Relaxed structures: CeIrAlH2

One point defect at a time was put into CeIrAlH2: H vacancy; Ce-on-Al antisite; C interstitial. The perfect cell has 30 atoms. Its lattice was held, and the atoms relaxed.

CeIrAlH2 (P63/mmc), spin-polarized, relaxed in PBEsol:
{"group": "P6_3/mmc", "cell": {"a": 4.362, "c": 7.943}, "sites": [["Al", "2d", "1/3", "2/3", 0.75], ["Ce", "2a", 0, 0, 0], ["H", "4f", "1/3", "2/3", 0.0358], ["Ir", "2c", "1/3", "2/3", 0.25]]}

A neutral H vacancy in CeIrAlH2 (P63/mmc), 30-atom cell, spin-polarized, relaxed in PBEsol:
{"group": "P31m", "cell": {"a": 7.555, "c": 7.943}, "sites": [["Al", "1a", 0, 0, 0.2522], ["Al", "2b", "1/3", "2/3", 0.249], ["Al", "3c", 0, 0.3331, 0.7523], ["Ce", "3c", 0, 0.6685, 0.501], ["Ce", "3c", 0, 0.6733, 0.9995], ["H", "1a", 0, 0, 0.5361], ["H", "2b", "1/3", "2/3", 0.5346], ["H", "2b", "1/3", "2/3", 0.9625], ["H", "3c", 0, 0.3325, 0.035], ["H", "3c", 0, 0.3345, 0.4633], ["Ir", "1a", 0, 0, 0.7575], ["Ir", "2b", "1/3", "2/3", 0.7489], ["Ir", "3c", 0, 0.3345, 0.2489]]}

A neutral Ce-on-Al antisite in CeIrAlH2 (P63/mmc), 30-atom cell, spin-polarized, relaxed in PBEsol:
{"group": "P-62m", "cell": {"a": 7.555, "c": 7.943}, "sites": [["Al", "2c", "1/3", "2/3", 0], ["Al", "3g", 0, 0.3269, 0.5], ["Ce", "1a", 0, 0, 0], ["Ce", "6i", 0, 0.6473, 0.2637], ["H", "2e", 0, 0, 0.2897], ["H", "4h", "1/3", "2/3", 0.2829], ["H", "6i", 0, 0.3321, 0.2177], ["Ir", "1b", 0, 0, 0.5], ["Ir", "2d", "1/3", "2/3", 0.5], ["Ir", "3f", 0, 0.3315, 0]]}

A neutral C interstitial in CeIrAlH2 (P63/mmc), 30-atom cell, spin-polarized, relaxed in PBEsol:
31
Lattice="6.5425 -3.7773 0 0 -7.5546 0 0 0 -7.9432" pbc="T T T"
Ce 4.283 -7.62 -7.907
Ce 0 -7.462 -7.925
Ce 2.259 -3.843 -7.907
C 0 -5.01 -7.782
H 4.385 -5.08 -7.653
H 2.158 -1.303 -7.653
Al 2.195 -6.352 -5.881
Ir 4.357 -5.086 -5.945
Al 4.348 -2.575 -5.881
Al 0 -2.535 -5.906
Ir 2.185 -1.308 -5.945
Ir 0 -5.094 -5.791
H 4.365 -5.087 -4.255
H 2.177 -1.31 -4.255
H 0 -5.095 -4.075
Ce 4.387 -7.615 -3.918
Ce 2.156 -3.838 -3.918
Ce 0 -0.026 -3.935
H 2.209 -6.359 -3.693
H 0 -2.592 -3.743
H 4.334 -2.582 -3.693
Ir 2.238 -6.37 -1.996
Al 4.378 -5.084 -1.968
Ir 4.304 -2.593 -1.996
Ir 0 -2.501 -2.044
Al 2.165 -1.307 -1.968
Al 0 -5.118 -1.893
H 0 -2.295 -0.369
H 2.235 -6.353 -0.286
H 0 -3.942 -0.311
H 4.307 -2.575 -0.286
